Trigonal Ga6BiPO14 from first principles

Ga6BiPO14 was built from Ga3PO7 (R3m) by replacing 50% of the P by Bi in an ordered pattern.

We optimised the atoms and lattice with plane-wave PBE in Quantum ESPRESSO, keeping the symmetry. We then ran the hybrid HSE06 (VASP) on the result. For comparison we relaxed it with the machine-learned potential SevenNet-0.

Computing times, on virtual CPUs of a shared server
Method | k-points | One run
PBE (Quantum ESPRESSO) | 4×4×4 | 3 min on 8 CPUs
r2SCAN (VASP) | 4×4×4 | not given
HSE06 (VASP) | 2×2×2 | not given
SevenNet-0 | n/a | under 1 s on 1 CPU
One run is the wall time to compute the 22-atom cell from scratch, at fixed geometry with those k-points, plus any analysis of its bands, orbitals and charges, which differs between methods.

A machine-learned potential finds that this structure, once disturbed, distorts and gains at least 6 meV per atom. Spin-orbit coupling is left out of the properties listed below, though the crystal holds Bi. The formation energy's elemental references include orthorhombic P.

data_Ga6BiPO14
_symmetry_space_group_name_H-M 'R3m'
_symmetry_Int_Tables_number 160
_cell_length_a 8.3
_cell_length_b 8.3
_cell_length_c 13.433
_cell_angle_alpha 90
_cell_angle_beta 90
_cell_angle_gamma 120
loop_
_atom_site_label
_atom_site_fract_x
_atom_site_fract_y
_atom_site_fract_z
O1 0.1036 0.2071 0.405
O2 0.393 0.1965 0.2546
O3 0.4263 0.2131 0.0355
O4 0.1312 0.2624 0.1914
O5 0 0 0.5543
O6 0 0 0.0643
Bi1 0 0 0.9082
P1 0 0 0.4344
Ga1 0.203 0.406 0.3094
Ga2 0.2413 0.1207 0.1399

Property | Method and value
Band gap (eV) | PBE gives 0.90, HSE06 gives 2.30
Formation energy (eV/atom) | PBE gives −1.615, SevenNet-0 gives −1.668
Volume per atom (Å³) | PBE gives 12.14, SevenNet-0 gives 12.11
Bulk modulus (GPa) | SevenNet-0 gives 112
Harmonic-mean electron mass (m_e) | PBE gives 0.548
Harmonic-mean hole mass (m_e) | PBE gives 4.15

In PBE the gap is indirect; the valence edge is mainly O p; the conduction edge is mainly O p.

At 0 K, SevenNet-0 finds it unstable, with imaginary vibration at the zone centre (down to 65i cm⁻¹).